HgZn2SeTe2 (I-4m2)

The starting structure is that of ZnTe (F-43m), with 1/3 of the Te replaced by Se and 1/3 of the Zn replaced by Hg in one ordered arrangement.

The geometry is from PBE (VASP, 450 eV cutoff) under symmetry constraints. Single-point runs followed with the hybrid HSE06@PBE (GPAW). Values from the machine-learned potential PET-OMat-S follow a separate relaxation.

Computing times, on virtual CPUs of a shared server
Method | k-points | One run
PBE (VASP) | 6×6×6 | not given
r2SCAN (GPAW) | 6×6×6 | 36 min on 4 CPUs
HSE06@PBE (GPAW) | 4×4×4 | 12 min on 4 CPUs
PET-OMat-S | n/a | under 1 s on 1 CPU
One run is the wall time to compute the 6-atom cell from scratch, at fixed geometry with those k-points, plus any analysis of its bands, orbitals and charges, which differs between methods.

Spin-orbit coupling is left out of the properties listed below, though the crystal holds Hg and Te.

The crystal is tetragonal (I-4m2). Its primitive cell in POSCAR format:
HgZn2SeTe2
1.0
0 -4.3722 0
-4.3722 0 0
2.1861 -2.1861 -9.3165
Zn Se Te Hg
2 1 2 1
Direct
0.6787 0.3213 0.6426
0.3213 0.6787 0.3574
0.75 0.75 0.5
0.0971 0.4029 0.8057
0.4029 0.0971 0.1943
0 0 0

Zn has 2 Se at 2.56 and 2 Te at 2.66 Å; Hg has 4 Te at 2.84 Å.

Band gap (eV): PBE gives 0.09, HSE06@PBE gives 0.83
Formation energy (eV/atom): PBE gives −0.403, PET-OMat-S gives −0.409
Volume per atom (Å³): PBE gives 29.68, PET-OMat-S gives 29.72
Bulk modulus (GPa): PBE gives 44, PET-OMat-S gives 42
Shear modulus (GPa): PBE gives 18, PET-OMat-S gives 20
Debye temperature from elasticity (K): PBE gives 185, PET-OMat-S gives 192

The PBE gap is so narrow that the bands may be crossed or inverted. Local-orbital PBEsol+D3(BJ) in the program SIESTA disagrees on the formation energy, giving −0.177 eV/atom. LDA in the program GPAW disagrees on the volume per atom, giving 26.88 Å³.

At 0 K, PBE finds no imaginary vibration at the zone centre.